Relaxed structures: La2CoPdC

One point defect at a time was put into La2CoPdC: Pd-on-Co antisite; La vacancy. The perfect cell has 30 atoms. Its lattice was held, and the atoms relaxed.

A neutral Pd-on-Co antisite in La2CoPdC (P4/mmm), 30-atom cell, relaxed in r2SCAN:
{"group": "Fmm2", "cell": {"a": 10.637, "b": 21.583, "c": 10.637}, "sites": [["C", "8c", 0, 0.0821, 0.4982], ["C", "8c", 0, 0.0918, 0.9976], ["C", "8c", 0, 0.2463, 0.5002], ["Co", "4a", 0, 0, 0.5083], ["Co", "8c", 0, 0.1647, 0.4861], ["Co", "8c", 0, 0.1719, 0.0092], ["La", "8b", 0.25, 0.25, 0.0026], ["La", "8c", 0, 0.0824, 0.2501], ["La", "8c", 0, 0.0869, 0.7458], ["La", "8c", 0, 0.2464, 0.7511], ["La", "16e", 0.2477, 0.0847, 0.4996], ["Pd", "4a", 0, 0, 0.9894], ["Pd", "8d", 0.2367, 0, 0.7489], ["Pd", "16e", 0.2338, 0.1672, 0.2551]]}

A neutral Pd-on-Co antisite in La2CoPdC (P4/mmm), 30-atom cell, relaxed in PBEsol:
{"group": "Fmm2", "cell": {"a": 10.482, "b": 21.482, "c": 10.482}, "sites": [["C", "8c", 0, 0.0821, 0.4986], ["C", "8c", 0, 0.0915, 0.9979], ["C", "8c", 0, 0.2462, 0.5025], ["Co", "4a", 0, 0, 0.518], ["Co", "8c", 0, 0.1648, 0.4786], ["Co", "8c", 0, 0.1718, 0.0194], ["La", "8b", 0.25, 0.25, 0.0027], ["La", "8c", 0, 0.0799, 0.2498], ["La", "8c", 0, 0.0895, 0.7461], ["La", "8c", 0, 0.2435, 0.7533], ["La", "16e", 0.2479, 0.0849, 0.4985], ["Pd", "4a", 0, 0, 0.9829], ["Pd", "8d", 0.226, 0, 0.7453], ["Pd", "16e", 0.2233, 0.1676, 0.2532]]}

A neutral La vacancy in La2CoPdC (P4/mmm), 30-atom cell, relaxed in r2SCAN:
{"group": "Fmm2", "cell": {"a": 10.637, "b": 21.583, "c": 10.637}, "sites": [["C", "8d", 0.2488, 0, 0.3325], ["C", "16e", 0.2496, 0.1665, 0.8298], ["Co", "8b", 0.25, 0.25, 0.3244], ["Co", "16e", 0.2349, 0.0832, 0.332], ["La", "4a", 0, 0, 0.3391], ["La", "8c", 0, 0.1185, 0.821], ["La", "8c", 0, 0.1859, 0.3473], ["La", "8d", 0.2472, 0, 0.083], ["La", "16e", 0.2329, 0.1684, 0.0799], ["Pd", "8c", 0, 0.088, 0.1238], ["Pd", "8c", 0, 0.0918, 0.5512], ["Pd", "8c", 0, 0.2313, 0.6211]]}

A neutral La vacancy in La2CoPdC (P4/mmm), 30-atom cell, relaxed in PBEsol:
{"group": "Fmm2", "cell": {"a": 10.482, "b": 21.482, "c": 10.482}, "sites": [["C", "8d", 0.249, 0, 0.3332], ["C", "16e", 0.2495, 0.1665, 0.8282], ["Co", "8b", 0.25, 0.25, 0.321], ["Co", "16e", 0.2325, 0.0832, 0.3321], ["La", "4a", 0, 0, 0.3401], ["La", "8c", 0, 0.1183, 0.8209], ["La", "8c", 0, 0.1863, 0.3489], ["La", "8d", 0.2478, 0, 0.0838], ["La", "16e", 0.2308, 0.1686, 0.0786], ["Pd", "8c", 0, 0.0877, 0.1266], ["Pd", "8c", 0, 0.0923, 0.5501], ["Pd", "8c", 0, 0.23, 0.6249]]}
